Relaxed structures: Sr15TaO16

A second Ta atom was put on Sr sites at different distances from the first, in Ta-doped SrO. All runs used one cell of 32 atoms, in which the atoms and the lattice relaxed.

Sr15TaO16 (Im-3m), spin-polarized, relaxed in PBEsol (VASP):
{"group": "Im-3m", "cell": {"a": 10.142}, "sites": [["O", "8c", 0.25, 0.25, 0.25], ["O", "12d", 0, 0.25, 0.5], ["O", "12e", 0, 0, 0.2082], ["Sr", "6b", 0, 0, 0.5], ["Sr", "24h", 0, 0.2487, 0.2487], ["Ta", "2a", 0, 0, 0]]}

Sr7TaO8 (Fmm2), close pair, relaxed in PBEsol (VASP):
{"group": "Fmm2", "cell": {"a": 10.026, "b": 14.388, "c": 13.931}, "sites": [["O", "8b", 0.25, 0.25, 0.0024], ["O", "8b", 0.25, 0.25, 0.2476], ["O", "8c", 0, 0.1083, 0.1048], ["O", "8c", 0, 0.1084, 0.6451], ["O", "8c", 0, 0.1164, 0.875], ["O", "8c", 0, 0.1232, 0.375], ["O", "8d", 0.2205, 0, 0.7515], ["O", "8d", 0.2205, 0, 0.9985], ["Sr", "4a", 0, 0, 0.245], ["Sr", "4a", 0, 0, 0.505], ["Sr", "8c", 0, 0.2448, 0.7518], ["Sr", "8c", 0, 0.2448, 0.9982], ["Sr", "16e", 0.2462, 0.1228, 0.875], ["Sr", "16e", 0.25, 0.1223, 0.625], ["Ta", "4a", 0, 0, 0.7728], ["Ta", "4a", 0, 0, 0.9772]]}

Sr7TaO8 (I4/mmm), far pair, spin-polarized, relaxed in PBEsol (VASP):
{"group": "I4/mmm", "cell": {"a": 9.902, "c": 10.582}, "sites": [["O", "4d", 0, 0.5, 0.25], ["O", "4e", 0, 0, 0.183], ["O", "8f", 0.25, 0.25, 0.25], ["O", "8i", 0, 0.2233, 0], ["O", "8j", 0, 0.2094, 0.5], ["Sr", "4c", 0, 0.5, 0], ["Sr", "8h", 0.25, 0.25, 0], ["Sr", "16n", 0, 0.2434, 0.2475], ["Ta", "2a", 0, 0, 0], ["Ta", "2b", 0, 0, 0.5]]}
